Relaxed structures: Fe2CoNi

Films of Fe2CoNi with (001) faces were cut to different thicknesses. Each has the bulk's composition, and bare surfaces. Indices refer to the conventional cell of the ordered crystal (Cmcm). The in-plane lattice was held at the bulk's, and all atoms relaxed.

The (001) surface of Fe2CoNi (Cmcm), 4.0 Å film, spin-polarized, relaxed in PBEsol (Quantum ESPRESSO):
8
Lattice="4.876 0.0093 0 -2.0304 4.4331 0 0 0 15.024" pbc="T T F"
Fe 1.571 0.542 6.434
Fe 3.01 2.789 6.434
Ni 0.575 2.764 6.634
Co 4.006 0.567 6.66
Ni 2.271 1.678 8.39
Co -1.16 3.876 8.364
Fe -0.164 1.654 8.59
Fe 1.274 3.9 8.59

The (001) surface of Fe2CoNi (Cmcm), 6.1 Å film, spin-polarized, relaxed in PBEsol (Quantum ESPRESSO):
12
Lattice="4.876 0.0093 0 -2.0304 4.4331 0 0 0 17.0481" pbc="T T F"
Fe 1.549 0.566 6.458
Fe 2.979 2.799 6.458
Co 3.993 0.575 6.61
Ni 0.542 2.785 6.584
Fe -0.245 1.699 8.524
Ni 2.171 1.742 8.524
Co -1.218 3.913 8.524
Fe 1.2 3.955 8.524
Co 3.993 0.575 10.438
Ni 0.542 2.785 10.464
Fe 1.549 0.566 10.59
Fe 2.979 2.799 10.59

The (001) surface of Fe2CoNi (Cmcm), 8.1 Å film, spin-polarized, relaxed in PBEsol (Quantum ESPRESSO):
16
Lattice="4.876 0.0093 0 -2.0304 4.4331 0 0 0 19.0721" pbc="T T F"
Fe 1.427 0.639 6.406
Fe 2.862 2.879 6.406
Ni 0.414 2.867 6.634
Co 3.87 0.654 6.654
Ni 2.08 1.8 8.395
Co -1.307 3.97 8.435
Fe -0.312 1.745 8.601
Fe 1.13 3.996 8.601
Fe 1.715 0.446 10.471
Fe 3.158 2.698 10.471
Co 4.152 0.473 10.637
Ni 0.766 2.642 10.677
Ni 2.431 1.575 12.438
Co -1.025 3.789 12.419
Fe -0.016 1.564 12.666
Fe 1.418 3.803 12.666
